Tetragonal HfTiInGa from first principles

This crystal was modelled from HfTiInAl (P4mm) by replacing Al by Ga.

Our DFT code relaxed the cell in r2SCAN, with our DFT code's soft PAW datasets, plane waves to 500 eV, Gaussian smearing of 0.1 eV. A copy was also relaxed with the hybrid HSE06 (our DFT code), PBEsol (our DFT code) and the hybrid HSE12s+SOC (our DFT code).

Computing times, on virtual CPUs of a shared AMD EPYC server
Method | k-points | One run
r2SCAN (our DFT code) | 12×12×5 | 53 s on 1 CPU
r2SCAN (VASP) | 12×12×5 | not given
PBEsol (our DFT code) | 12×12×5 | 40 s on 1 CPU
MVS (VASP) | 12×12×5 | not given
r2SCAN+SOC (our DFT code) | 12×12×5 | 94 s on 1 CPU
HSE06 (our DFT code) | 11×11×5 | 92 s on 4 CPUs
HSE12s+SOC (our DFT code) | 11×11×5 | 5.1 min on 16 CPUs
RPA@r2SCAN (VASP) | n/a | not given
PBEsol+DMFT (w2dynamics) | 18×18×6 | not given
One run is the wall time to compute the 4-atom cell from scratch, at fixed geometry with those k-points, plus any analysis of its bands, orbitals and charges, which differs between methods. The RPA's time for a cell covers about twenty starts of its program, on the primitive cell and several k-meshes, which count as one run. DMFT's k-points and times are for primitive cells, which can have fewer atoms, and one run covers its bands and all the iterations of its loop.

HSE06 tends to make a metal's bands too wide and its moments too large, so a GGA is often nearer to measurement. HSE12s+SOC tends to make a metal's bands too wide and its moments too large, so a GGA is often nearer to measurement. HSE12s is a refit of the screened hybrid HSE06, with more exact exchange of half the range. The density of states is a broadened average over interpolated bands, and can be 20% or more from the value at the Fermi level itself.

Tetragonal, P4mm (No. 99), with a = 2.981 Å, c = 8.311 Å
Ga 1b (1/2, 1/2, 0.239)
Ti 1a (0, 0, 0.455)
In 1b (1/2, 1/2, 0.718)
Hf 1a (0, 0, 0.002)

At 0 K, PBEsol finds no imaginary vibration at the zone centre. The RPA's numerical error is about 5 meV per atom in a crystal with a clear gap and 15 in one without, or at times three times that, so it doesn't resolve smaller differences. In RPA@r2SCAN (VASP), at the r2SCAN geometry, this crystal's formation energy from the elements is −0.338 eV/atom.

Property | Method and value
Formation energy (eV/atom) | r2SCAN gives −0.371, HSE06 gives −0.353, PBEsol gives −0.356
Volume per atom (Å³) | r2SCAN gives 18.46, HSE06 gives 18.52, PBEsol gives 18.03, HSE12s+SOC gives 18.56
Density of states within 0.4 eV of E_F (states/eV per atom) | r2SCAN gives 0.66, HSE06 gives 0.50, PBEsol gives 0.72, HSE12s+SOC gives 0.52

It has no band gap in r2SCAN, and the states at the Fermi level are mainly Ti d and Hf d. It has none in HSE06 or HSE12s+SOC either. Dynamical mean-field theory (PBEsol+DMFT in w2dynamics; U = 3.7 eV and J = 0.57 eV on Ti d) describes the paramagnet at 600 K. Such results depend on U and J. The paramagnet is a Fermi liquid. It has a mass enhancement of 1.2 and no large unscreened d moment.